Relaxed structures: Ge3N4

In Ge3N4, one N atom in 16 (site 3 of 4) was replaced by C, O or S. All runs used one cell of 28 atoms, in which the atoms and the lattice relaxed.

C substituting for N (site 3 of 4) in Ge3N4 (P31c), 1 in 16, spin-polarized, relaxed in r2SCAN:
28
Lattice="0.0275 -0.0144 5.9684 -4.0828 7.1495 -0.0364 -4.1272 -7.175 -0.0017" pbc="T T T"
N -4.084 -2.412 0.812
Ge -3.853 -0.609 1.125
Ge -2.661 -3.524 1.184
Ge -5.765 -3.094 1.15
N -5.414 -4.89 1.391
N -1.313 -2.279 1.432
N -5.593 -0.068 1.381
N -2.998 -0.282 2.732
N -2.88 -4.44 2.774
N -6.428 -2.487 2.778
N -4.111 -7.177 2.911
Ge -4.451 -5.381 2.892
Ge -1.4 -1.174 2.903
Ge -6.468 -0.642 2.904
N -4.083 2.384 3.783
Ge -3.843 0.589 4.115
Ge -5.789 3.016 4.127
Ge -2.641 3.481 4.138
C -1.321 -2.29 4.418
N -5.58 0.013 4.364
N -1.299 2.24 4.377
N -2.965 0.271 5.723
N -6.412 2.403 5.759
N -2.807 4.374 5.754
N -4.094 -7.18 5.942
Ge -6.455 0.573 5.896
Ge -1.36 1.182 5.891
Ge -4.377 5.333 5.911

C substituting for N (site 3 of 4) in Ge3N4 (P31c), 1 in 16, spin-polarized, relaxed in PBEsol:
28
Lattice="0.0299 -0.0155 5.9781 -4.0888 7.1627 -0.0393 -4.135 -7.1893 -0.0021" pbc="T T T"
N -4.09 -2.418 0.805
Ge -5.776 -3.092 1.149
Ge -3.849 -0.615 1.124
Ge -2.67 -3.536 1.184
N -5.424 -4.893 1.392
N -1.32 -2.287 1.438
N -5.595 -0.074 1.383
N -2.993 -0.275 2.731
N -2.883 -4.459 2.775
N -6.444 -2.489 2.779
N -4.118 -7.192 2.921
Ge -4.463 -5.392 2.896
Ge -1.398 -1.183 2.917
Ge -6.476 -0.641 2.91
N -4.09 2.387 3.775
Ge -3.84 0.592 4.12
Ge -5.8 3.018 4.13
Ge -2.654 3.493 4.142
C -1.323 -2.302 4.43
N -5.581 0.014 4.371
N -1.308 2.246 4.382
N -2.958 0.261 5.726
N -6.427 2.402 5.763
N -2.809 4.389 5.76
Ge -6.461 0.569 5.907
Ge -1.357 1.187 5.901
Ge -4.387 5.342 5.917
N -4.099 -7.196 5.958

O substituting for N (site 3 of 4) in Ge3N4 (P31c), 1 in 16, relaxed in r2SCAN:
28
Lattice="0.0229 -0.001 5.983 -4.1193 7.1503 -0.017 -4.1379 -7.161 -0.0146" pbc="T T T"
Ge -4.412 5.333 -0.015
N -4.102 -2.39 0.808
Ge -5.778 -3.082 1.148
Ge -3.895 -0.586 1.14
Ge -2.679 -3.502 1.164
N -5.429 -4.881 1.389
N -5.642 -0.051 1.384
N -5.425 4.858 1.428
N -2.893 -4.408 2.769
N -6.442 -2.468 2.775
N -3.038 -0.286 2.762
Ge -4.469 -5.37 2.896
Ge -1.428 -1.172 2.903
Ge -6.509 -0.625 2.915
N -4.115 7.133 2.929
N -4.103 2.415 3.801
Ge -3.875 0.611 4.14
Ge -5.811 3.007 4.12
Ge -2.647 3.496 4.152
N -5.633 0.071 4.371
N -1.315 2.243 4.391
O -5.429 4.844 4.408
N -3.007 0.31 5.757
N -6.449 2.454 5.764
N -2.819 4.388 5.768
N 0.017 -0.002 5.949
Ge -6.511 0.613 5.915
Ge -1.386 1.191 5.913

O substituting for N (site 3 of 4) in Ge3N4 (P31c), 1 in 16, relaxed in PBEsol:
28
Lattice="0.0219 -0.0008 5.994 -4.1277 7.1641 -0.0161 -4.1461 -7.1747 -0.0142" pbc="T T T"
Ge -4.426 5.343 -0.012
N -4.11 -2.394 0.801
Ge -5.792 -3.078 1.15
Ge -3.895 -0.59 1.142
Ge -2.692 -3.514 1.166
N -5.44 -4.883 1.393
N -5.649 -0.059 1.387
N -5.44 4.861 1.434
N -2.9 -4.426 2.772
N -6.462 -2.468 2.78
N -3.039 -0.283 2.766
Ge -4.483 -5.38 2.903
Ge -1.429 -1.176 2.91
Ge -6.52 -0.622 2.924
N -4.123 7.147 2.941
N -4.11 2.421 3.798
Ge -3.874 0.617 4.148
Ge -5.824 3 4.127
Ge -2.657 3.508 4.159
N -5.641 0.084 4.378
N -1.325 2.248 4.4
O -5.445 4.849 4.421
N -3.008 0.308 5.767
N -6.47 2.455 5.775
N -2.825 4.407 5.776
Ge -6.524 0.611 5.929
Ge -1.388 1.196 5.928
N 0.016 -0.002 5.968

S substituting for N (site 3 of 4) in Ge3N4 (P31c), 1 in 16, spin-polarized, relaxed in r2SCAN:
28
Lattice="0.1048 -0.0359 6.019 -4.1082 7.2298 -0.1145 -4.1063 -7.2296 -0.0294" pbc="T T T"
N -0.003 -0.002 0.042
N -3.965 -2.415 0.974
Ge -3.837 -0.563 1.059
Ge -2.563 -3.593 1.203
Ge -5.653 -3.126 1.174
N -5.308 -4.934 1.341
N -5.6 -0.126 1.285
N -5.283 4.858 1.326
N -2.9 -0.045 2.568
N -2.74 -4.701 2.688
Ge -4.391 -5.496 2.845
N -6.327 -2.504 2.79
Ge -1.413 -1.14 2.759
Ge -6.423 -0.665 2.858
N -4.066 7.151 2.901
N -4.009 2.5 3.8
Ge -5.783 2.9 4.032
Ge -3.764 0.68 4.051
Ge -2.522 3.543 4.199
N -5.524 0.103 4.274
N -1.22 2.233 4.37
S -2.261 -2.223 4.473
N -2.935 0.362 5.699
N -6.331 2.388 5.726
N -2.573 4.416 5.821
Ge -4.216 5.329 5.823
Ge -6.381 0.559 5.878
Ge -1.274 1.184 5.905

S substituting for N (site 3 of 4) in Ge3N4 (P31c), 1 in 16, spin-polarized, relaxed in PBEsol:
28
Lattice="0.104 -0.0363 6.0286 -4.1164 7.2388 -0.1145 -4.114 -7.2384 -0.0283" pbc="T T T"
N -0.007 -0.003 0.058
N -3.971 -2.417 0.958
Ge -3.836 -0.567 1.062
Ge -2.573 -3.599 1.207
Ge -5.668 -3.118 1.167
N -5.322 -4.931 1.342
N -5.605 -0.132 1.29
N -5.289 4.851 1.336
N -2.895 -0.048 2.574
N -2.749 -4.713 2.692
Ge -4.408 -5.505 2.848
N -6.338 -2.502 2.791
Ge -1.409 -1.152 2.771
Ge -6.434 -0.66 2.868
N -4.074 7.159 2.922
N -4.014 2.502 3.794
Ge -5.795 2.887 4.04
Ge -3.76 0.682 4.058
Ge -2.534 3.553 4.199
N -5.536 0.127 4.279
N -1.233 2.235 4.375
S -2.255 -2.227 4.506
N -2.93 0.349 5.705
N -6.354 2.388 5.738
N -2.586 4.438 5.818
Ge -4.243 5.335 5.823
Ge -6.396 0.556 5.894
Ge -1.275 1.189 5.916
